Crystal record: In2TeSe (P2/m)

In2TeSe was derived from InTe (R-3m) by replacing 50% of the Te by Se in an ordered pattern.

How was it computed?
We optimised the atoms and lattice with plane-wave r2SCAN+D3(BJ) in VASP, keeping the symmetry. We then ran the hybrid HSE06+D3(BJ) (VASP) on the result. For comparison we relaxed it with rev-vdW-DF2 (VASP).

Computing times, on virtual CPUs of a shared AMD EPYC server
Method | k-points | One run
r2SCAN+D3(BJ) (VASP) | 6×4×3 | not given
r2SCAN+D3(BJ) (GPAW) | 6×4×3 | 6.3 min on 8 CPUs
rev-vdW-DF2 (VASP) | 6×4×3 | not given
r2SCAN+rVV10 (VASP) | 6×4×3 | not given
HSE06+D3(BJ) (VASP) | 4×2×2 | not given
sX-LDA (VASP) | 4×2×2 | not given
One run is the wall time to compute the 8-atom cell from scratch, at fixed geometry with those k-points, plus any analysis of its bands, orbitals and charges, which differs between methods.

Spin-orbit coupling is left out of the properties listed below, though the crystal holds Te.

Where are the atoms?
data_In2TeSe
_symmetry_space_group_name_H-M 'P2/m'
_symmetry_Int_Tables_number 10
_cell_length_a 7.2
_cell_length_b 4.19
_cell_length_c 9.014
_cell_angle_alpha 90
_cell_angle_beta 103.68
_cell_angle_gamma 90
loop_
_atom_site_label
_atom_site_fract_x
_atom_site_fract_y
_atom_site_fract_z
In1 0.0414 0 0.1585
In2 0.5499 0.5 0.1591
Se1 0.2478 0 0.7061
Te1 0.2598 0.5 0.3248

What does the calculation predict?
Property | r2SCAN+D3(BJ) | HSE06+D3(BJ) | rev-vdW-DF2
Band gap (eV) | 0.59 | 0.91 | 0.00
Volume per atom (Å³) | 33.03 | n/a | 33.33
Bulk modulus (GPa) | 23 | n/a | 23
Harmonic-mean electron mass (m_e) | 0.121 | n/a | n/a
Harmonic-mean hole mass (m_e) | 0.19 | n/a | n/a
Shear modulus (GPa) | 13 | n/a | 12

In r2SCAN+D3(BJ) the gap is direct in this ordered cell; the valence edge is mainly Te p and Se p. VdW-DF2 in the program VASP disagrees on the volume per atom, giving 37.94 Å³.

What is known of its stability?
At 0 K, rev-vdW-DF2 finds no imaginary vibration at the zone centre. Its r2SCAN+D3(BJ) energy of mixing from InTe and InSe in the R-3m structure is +10 meV/atom.